Relaxed structures: PtO2

Sheets with different numbers of (0001) layers were taken from layered PtO2, stacked as in the bulk. Each sheet stands free in vacuum, and its atoms and in-plane lattice relaxed.

A sheet of PtO2 (P-3m1), 4 layers, relaxed in PBE+D3(BJ) (GPAW):
12
Lattice="3.1385 0 0 -1.5692 2.718 0 0 0 27.3193" pbc="T T F"
O 0 1.812 6.416
Pt 0 0 7.363
O 1.569 0.906 8.303
O 0 1.812 10.624
Pt 0 0 11.564
O 1.569 0.906 12.503
O 0 1.812 14.816
Pt 0 0 15.756
O 1.569 0.906 16.695
O 0 1.812 19.016
Pt 0 0 19.956
O 1.569 0.906 20.904
